Crystal record: ScFeB4 (Pbam)

The starting structure is Materials Project mp-1191106.

VASP relaxed the atoms and the lattice in PBE, with PBE PAW potentials (B, Sc_sv, Fe_pv), a 520 eV cutoff, Gaussian smearing of 0.1 eV and 5×3×8 k-points along the computed cell's own vectors. The spins are collinear and spin–orbit coupling is left out, so no moment has an orbital part. An atom's moment is the part within a sphere round it, so the atoms' moments needn't add up to the cell's.

Computing times, on virtual CPUs of a shared server
Method | k-points | Work | Runs | Total CPU time
PBE (VASP) | 5×3×8 | 1 cell of 24 atoms, relaxed | 4 | 1.7 h
A total includes any relaxation, mostly from another method's geometry, and further runs for band edges, spin states, other properties or references, whose cells and meshes can differ.

The PBE formation energy is against the pure elements, each relaxed by the same method, and has no fitted corrections. In a test on known compounds, such values lay typically 0.05 eV per atom from measured enthalpies, and over 0.18 in one case of ten. It doesn't show whether the crystal is stable against other compounds.

The crystal is orthorhombic (Pbam). Its 24-atom cell in fractional coordinates:
a, b, c = 5.766, 11.136, 3.227 Å; α, β, γ = 90°, 90°, 90°
B 0.7881 0.1853 0.5
B 0.2119 0.8147 0.5
B 0.2881 0.3147 0.5
B 0.7119 0.6853 0.5
B 0.8648 0.0311 0.5
B 0.1352 0.9689 0.5
B 0.3648 0.4689 0.5
B 0.6352 0.5311 0.5
B 0.8863 0.4522 0.5
B 0.1137 0.5478 0.5
B 0.3863 0.0478 0.5
B 0.6137 0.9522 0.5
B 0.9771 0.3064 0.5
B 0.0229 0.6936 0.5
B 0.4771 0.1936 0.5
B 0.5229 0.8064 0.5
Sc 0.6286 0.3501 0
Sc 0.3714 0.6499 0
Sc 0.1286 0.1499 0
Sc 0.8714 0.8501 0
Fe 0.6341 0.0891 0
Fe 0.3659 0.9109 0
Fe 0.1341 0.4109 0
Fe 0.8659 0.5891 0

Spin moments in μB, in the same order of atoms:
PBE: 0.00 0.00 0.00 0.00 0.00 0.00 0.00 0.00 0.00 0.00 0.00 0.00 0.00 0.00 0.00 0.00 0.00 0.00 0.00 0.00 0.00 0.00 0.00 0.00

Net spin moment of the 24-atom cell: PBE gives 0.00 μB
Formation energy: PBE gives −0.672 eV/atom
Volume: PBE gives 8.63 Å³ per atom

In PBE the state given has no atom with a moment of 0.1 μB or more, and no gap or one of under 0.1 eV. Its spins started with sizes of 3 μB on Fe. The crystal was first relaxed from a start with parallel spins, and two other patterns of signs were then tried at that geometry. Both ended with much the same moments as the first. An order that wasn't tried may lie lower. The relaxation kept the symmetry of the atoms and their starting spins. Any distortions of under 0.02 Å were then averaged out.